Relaxed structures: MgLa2PtO6

Films of MgLa2PtO6 with (010) faces were cut to different thicknesses. Each has the bulk's composition, and bare surfaces. The in-plane lattice was held at the bulk's, and all atoms relaxed.

MgLa2PtO6 (P21/c), relaxed in PBEsol:
{"group": "P2_1/c", "cell": {"a": 5.548, "b": 5.638, "c": 9.629, "beta": 125.15}, "sites": [["La", "4e", 0.2604, 0.0462, 0.7497], ["Mg", "2a", 0, 0, 0], ["O", "4e", 0.1669, 0.0207, 0.2521], ["O", "4e", 0.2562, 0.7069, 0.0456], ["O", "4e", 0.3416, 0.2116, 0.0463], ["Pt", "2d", 0.5, 0, 0.5]]}

MgLa2PtO6 (P21/c), relaxed in r2SCAN:
{"group": "P2_1/c", "cell": {"a": 5.589, "b": 5.642, "c": 9.69, "beta": 125.21}, "sites": [["La", "4e", 0.2407, 0.0414, 0.7498], ["Mg", "2a", 0, 0, 0], ["O", "4e", 0.1682, 0.2087, 0.4557], ["O", "4e", 0.248, 0.7129, 0.4555], ["O", "4e", 0.3344, 0.0188, 0.2519], ["Pt", "2d", 0.5, 0, 0.5]]}

MgLa2PtO6 (P21/c), relaxed in r2SCAN+D3(BJ)-ATM:
{"group": "P2_1/c", "cell": {"a": 5.58, "b": 5.622, "c": 9.669, "beta": 125.22}, "sites": [["La", "4e", 0.2411, 0.0403, 0.7498], ["Mg", "2a", 0, 0, 0], ["O", "4e", 0.1687, 0.2094, 0.456], ["O", "4e", 0.2476, 0.7131, 0.4559], ["O", "4e", 0.3335, 0.0176, 0.2517], ["Pt", "2d", 0.5, 0, 0.5]]}

The (010) surface of MgLa2PtO6 (P21/c), 5.6 Å film, relaxed in HSE06:
20
Lattice="5.5608 0.0001 0 -0.0037 7.8924 0 0 0 18.2048" pbc="T T F"
O 1.736 4.069 6.682
O 1.906 7.795 6.81
La 2.555 1.961 7.514
Pt 0.045 3.965 7.748
O 0.217 1.964 7.797
La 2.652 5.898 7.827
O 5.135 5.914 7.776
Mg 0.183 7.803 7.789
O 3.872 3.691 8.653
O 3.92 0.35 8.907
O 1.138 4.296 9.298
O 1.09 7.637 9.552
O 2.357 1.967 10.429
La 5.434 1.951 10.378
Mg 2.965 3.857 10.416
O 2.996 5.91 10.408
Pt 2.827 0.019 10.456
La 5.334 5.908 10.691
O 4.689 3.849 11.395
O 4.519 0.123 11.523

The (010) surface of MgLa2PtO6 (P21/c), 5.6 Å film, relaxed in PBEsol:
20
Lattice="5.5477 0 0 -0.0038 7.8726 0 0 0 18.2048" pbc="T T F"
O 1.731 4.049 6.714
O 1.898 7.762 6.837
La 2.555 1.953 7.517
O 0.205 1.945 7.766
Pt 0.041 3.935 7.808
La 2.645 5.863 7.845
Mg 0.159 7.773 7.781
O 5.1 5.89 7.871
O 3.842 3.67 8.645
O 3.995 0.459 8.888
O 1.219 4.396 9.317
O 1.067 7.606 9.56
O 2.328 1.954 10.334
La 5.421 1.926 10.36
Mg 2.934 3.836 10.423
O 2.977 5.881 10.438
Pt 2.813 7.871 10.397
La 5.326 5.889 10.688
O 4.673 3.826 11.368
O 4.507 0.113 11.491

The (010) surface of MgLa2PtO6 (P21/c), 5.6 Å film, relaxed in r2SCAN:
20
Lattice="5.5886 0.0018 0 -0.0014 7.917 0 0 0 18.2048" pbc="T T F"
O 1.745 4.077 6.686
O 1.904 7.815 6.821
La 2.573 1.965 7.512
O 0.209 1.959 7.779
Pt 0.044 3.969 7.771
La 2.666 5.91 7.825
O 5.164 5.937 7.825
Mg 0.174 7.827 7.791
O 3.884 3.704 8.65
O 3.983 0.386 8.898
O 1.188 4.344 9.307
O 1.089 7.662 9.555
Pt 2.839 0.012 10.434
O 2.37 1.978 10.379
La 5.461 1.952 10.38
Mg 2.969 3.87 10.414
O 3.003 5.918 10.425
La 5.367 5.925 10.692
O 4.699 3.857 11.384
O 4.54 0.119 11.519

The (010) surface of MgLa2PtO6 (P21/c), 5.6 Å film, relaxed in r2SCAN+D3(BJ)-ATM:
20
Lattice="5.5803 0.0027 0 -0.0001 7.8999 0 0 0 18.2048" pbc="T T F"
O 1.745 4.069 6.682
O 1.907 7.799 6.816
La 2.572 1.963 7.518
O 0.202 1.952 7.771
Pt 0.044 3.96 7.764
La 2.662 5.901 7.829
O 5.16 5.928 7.822
Mg 0.176 7.813 7.783
O 3.881 3.7 8.659
O 3.971 0.376 8.899
O 1.181 4.325 9.306
O 1.091 7.648 9.546
Pt 2.834 0.012 10.441
O 2.37 1.977 10.383
La 5.452 1.952 10.375
Mg 2.966 3.864 10.421
O 2.992 5.903 10.434
La 5.363 5.914 10.687
O 4.697 3.851 11.389
O 4.535 0.12 11.523

The (010) surface of MgLa2PtO6 (P21/c), 8.5 Å film, relaxed in HSE06:
30
Lattice="5.5608 0.0001 0 -0.0037 7.8924 0 0 0 21.0236" pbc="T T F"
O 1.803 4.124 6.721
O 2.004 7.816 6.769
La 2.703 1.951 7.481
O 5.179 5.91 7.583
Pt 0.108 3.99 7.723
Mg 0.229 7.802 7.702
O 0.361 1.984 7.772
La 2.791 5.978 7.857
O 3.973 3.631 8.828
O 3.961 0.347 8.879
O 1.04 4.2 9.381
O 1.132 7.591 9.441
La 5.492 1.921 10.221
O 3.198 5.934 10.424
Pt 2.78 0 10.512
Mg 2.779 3.946 10.512
O 2.36 1.958 10.599
La 0.065 5.972 10.803
O 4.425 0.301 11.583
O 4.517 3.693 11.643
O 1.596 7.545 12.144
O 1.584 4.261 12.196
La 2.766 1.915 13.166
Mg 5.328 0.09 13.322
Pt 5.449 3.902 13.3
O 5.196 5.908 13.252
O 0.378 1.983 13.441
La 2.854 5.942 13.542
O 3.553 0.077 14.254
O 3.754 3.769 14.303

The (010) surface of MgLa2PtO6 (P21/c), 8.5 Å film, relaxed in PBEsol:
30
Lattice="5.5477 0 0 -0.0038 7.8726 0 0 0 21.0236" pbc="T T F"
O 1.787 4.125 6.723
O 2.018 7.81 6.79
La 2.701 1.964 7.52
O 5.151 5.911 7.588
Pt 0.096 3.988 7.731
Mg 0.218 7.799 7.692
O 0.355 1.975 7.785
La 2.772 5.972 7.882
O 3.953 3.638 8.845
O 3.966 0.349 8.882
O 1.034 4.176 9.423
O 1.124 7.566 9.435
La 5.488 1.921 10.227
O 3.186 5.914 10.45
Pt 2.774 0 10.512
Mg 2.772 3.936 10.512
O 2.358 1.958 10.574
La 0.056 5.952 10.797
O 4.42 0.307 11.588
O 4.51 3.696 11.601
O 1.578 7.523 12.142
O 1.591 4.234 12.178
La 2.772 1.901 13.141
O 5.189 5.897 13.239
Mg 5.326 0.074 13.332
Pt 5.448 3.884 13.292
O 0.393 1.962 13.436
La 2.843 5.908 13.503
O 3.526 0.062 14.234
O 3.757 3.747 14.3

The (010) surface of MgLa2PtO6 (P21/c), 8.5 Å film, relaxed in r2SCAN:
30
Lattice="5.5886 0.0018 0 -0.0014 7.917 0 0 0 21.0236" pbc="T T F"
O 1.811 4.134 6.715
O 2.02 7.848 6.78
La 2.718 1.963 7.532
O 5.219 5.945 7.609
Pt 0.107 4.005 7.723
Mg 0.229 7.84 7.697
O 0.347 1.982 7.779
La 2.802 6 7.856
O 4.007 0.325 8.882
O 3.997 3.671 8.851
O 1.061 4.204 9.395
O 1.144 7.617 9.43
La 5.536 1.93 10.25
Pt 2.794 0.001 10.512
O 2.393 1.973 10.55
Mg 2.794 3.959 10.512
O 3.194 5.945 10.474
La 0.051 5.989 10.774
O 4.443 0.301 11.594
O 4.526 3.715 11.629
O 1.58 7.593 12.142
O 1.591 4.247 12.173
La 2.786 1.919 13.168
O 5.24 5.936 13.245
Mg 5.359 0.078 13.327
Pt 5.481 3.914 13.3
O 0.369 1.974 13.415
La 2.869 5.956 13.492
O 3.567 0.071 14.243
O 3.776 3.785 14.308

The (010) surface of MgLa2PtO6 (P21/c), 8.5 Å film, relaxed in r2SCAN+D3(BJ)-ATM:
30
Lattice="5.5803 0.0027 0 -0.0001 7.8999 0 0 0 21.0236" pbc="T T F"
O 1.812 4.121 6.717
O 2.023 7.831 6.785
La 2.716 1.958 7.55
O 5.215 5.934 7.616
Pt 0.108 3.994 7.726
Mg 0.229 7.825 7.699
O 0.341 1.974 7.785
La 2.797 5.986 7.862
O 4.008 0.316 8.888
O 3.995 3.671 8.858
O 1.065 4.196 9.395
O 1.146 7.601 9.429
La 5.532 1.926 10.256
Pt 2.79 0.001 10.512
O 2.395 1.972 10.533
Mg 2.79 3.951 10.512
O 3.186 5.931 10.49
La 0.048 5.976 10.767
O 4.435 0.302 11.595
O 4.516 3.706 11.629
O 1.573 7.587 12.136
O 1.586 4.231 12.166
La 2.783 1.917 13.161
O 5.239 5.928 13.239
Mg 5.351 0.078 13.325
Pt 5.472 3.908 13.298
O 0.366 1.968 13.408
La 2.864 5.945 13.473
O 3.557 0.071 14.238
O 3.768 3.782 14.306

The (010) surface of MgLa2PtO6 (P21/c), 11.3 Å film, relaxed in HSE06:
40
Lattice="5.5608 0.0001 0 -0.0037 7.8924 0 0 0 23.8424" pbc="T T F"
O 1.763 4.124 6.713
O 1.966 7.819 6.772
La 2.663 1.955 7.477
O 5.146 5.913 7.58
Pt 0.072 3.992 7.721
Mg 0.196 7.807 7.726
O 0.327 1.986 7.784
La 2.752 5.978 7.835
O 3.925 3.636 8.799
O 3.95 0.359 8.894
O 0.975 4.182 9.401
O 1.118 7.55 9.457
La 5.416 1.94 10.244
O 3.183 5.933 10.365
Mg 2.782 3.951 10.481
Pt 2.758 7.883 10.516
O 2.298 1.946 10.583
La 5.532 5.942 10.802
O 4.354 0.328 11.708
O 4.391 3.594 11.71
O 1.572 4.274 12.134
O 1.609 7.54 12.132
La 2.753 1.996 13.041
Pt 5.541 3.937 13.327
O 5.076 5.893 13.259
Mg 0.003 0.005 13.362
O 0.405 1.986 13.477
La 2.634 5.886 13.599
O 3.758 0.236 14.441
O 3.9 3.603 14.385
O 1.167 4.305 14.948
O 1.143 7.582 15.044
La 5.535 2.032 16.008
Pt 2.855 0.046 16.121
Mg 2.978 3.861 16.116
O 3.106 5.932 16.059
O 2.368 1.967 16.263
La 5.441 5.902 16.365
O 4.545 0.178 17.13
O 4.748 3.873 17.071

The (010) surface of MgLa2PtO6 (P21/c), 11.3 Å film, relaxed in PBEsol:
40
Lattice="5.5477 0 0 -0.0038 7.8726 0 0 0 23.8424" pbc="T T F"
O 1.755 4.123 6.716
O 1.983 7.809 6.793
La 2.671 1.967 7.5
O 5.128 5.908 7.588
Pt 0.071 3.984 7.733
Mg 0.193 7.798 7.72
O 0.336 1.973 7.797
La 2.747 5.966 7.859
O 3.906 3.626 8.82
O 3.953 0.367 8.897
O 0.955 4.143 9.46
O 1.109 7.525 9.457
La 5.405 1.935 10.247
O 3.176 5.908 10.371
Mg 2.769 3.938 10.486
Pt 2.753 7.859 10.52
O 2.295 1.944 10.58
La 5.518 5.921 10.803
O 4.343 0.328 11.721
O 4.37 3.577 11.715
O 1.567 4.264 12.122
O 1.594 7.513 12.127
La 2.746 1.985 13.04
Pt 5.529 3.923 13.323
O 5.067 5.881 13.263
Mg 5.545 0.002 13.357
O 0.404 1.972 13.472
La 2.629 5.871 13.596
O 3.731 0.206 14.382
O 3.885 3.588 14.385
O 1.177 4.303 14.946
O 1.13 7.562 15.022
La 5.523 2.029 15.983
O 3.108 5.909 16.046
Pt 2.846 0.047 16.109
Mg 2.968 3.862 16.123
O 2.356 1.971 16.254
La 5.442 5.903 16.343
O 4.758 3.873 17.049
O 4.531 0.187 17.126

The (010) surface of MgLa2PtO6 (P21/c), 11.3 Å film, relaxed in r2SCAN:
40
Lattice="5.5886 0.0018 0 -0.0014 7.917 0 0 0 23.8424" pbc="T T F"
O 1.772 4.137 6.711
O 1.983 7.85 6.782
La 2.682 1.969 7.509
O 5.183 5.945 7.613
Pt 0.072 4.002 7.723
Mg 0.197 7.843 7.723
O 0.323 1.983 7.787
La 2.763 6 7.84
O 3.947 3.656 8.823
O 3.992 0.35 8.898
O 0.987 4.177 9.421
O 1.128 7.575 9.448
La 5.45 1.949 10.268
O 3.187 5.942 10.394
Mg 2.792 3.962 10.485
Pt 2.774 7.906 10.519
O 2.323 1.96 10.567
La 5.553 5.959 10.779
O 4.368 0.325 11.729
O 4.395 3.614 11.715
O 1.573 4.283 12.114
O 1.6 7.571 12.128
La 2.76 2 13.063
Pt 5.569 3.948 13.323
O 5.116 5.919 13.275
Mg 5.587 0.004 13.358
O 0.394 1.983 13.449
La 2.655 5.907 13.575
O 3.782 0.219 14.421
O 3.923 3.617 14.395
O 1.197 4.307 14.945
O 1.152 7.613 15.019
La 5.558 2.043 16.002
Pt 2.867 0.045 16.119
Mg 2.992 3.885 16.119
O 3.117 5.943 16.055
O 2.389 1.986 16.229
La 5.475 5.928 16.334
O 4.567 0.18 17.132
O 4.778 3.892 17.061

The (010) surface of MgLa2PtO6 (P21/c), 11.3 Å film, relaxed in r2SCAN+D3(BJ)-ATM:
40
Lattice="5.5803 0.0027 0 -0.0001 7.8999 0 0 0 23.8424" pbc="T T F"
O 1.771 4.123 6.717
O 1.98 7.832 6.793
La 2.679 1.963 7.527
O 5.178 5.934 7.627
Pt 0.071 3.991 7.73
Mg 0.195 7.827 7.732
O 0.32 1.976 7.797
La 2.76 5.985 7.851
O 3.944 3.653 8.834
O 3.989 0.344 8.908
O 0.993 4.172 9.422
O 1.126 7.564 9.454
La 5.447 1.946 10.28
O 3.178 5.927 10.409
Mg 2.788 3.953 10.489
Pt 2.771 7.89 10.525
O 2.323 1.96 10.564
La 5.543 5.949 10.777
O 4.36 0.321 11.731
O 4.385 3.613 11.713
O 1.57 4.27 12.112
O 1.595 7.562 12.129
La 2.753 1.998 13.065
Pt 5.561 3.941 13.318
O 5.113 5.911 13.279
Mg 5.578 0.005 13.353
O 0.388 1.976 13.433
La 2.657 5.895 13.563
O 3.783 0.224 14.42
O 3.917 3.615 14.389
O 1.199 4.293 14.934
O 1.154 7.602 15.008
La 5.55 2.036 15.992
O 3.11 5.927 16.045
Pt 2.862 0.043 16.112
Mg 2.986 3.879 16.11
O 2.388 1.983 16.216
La 5.47 5.914 16.315
O 4.77 3.884 17.05
O 4.562 0.175 17.125
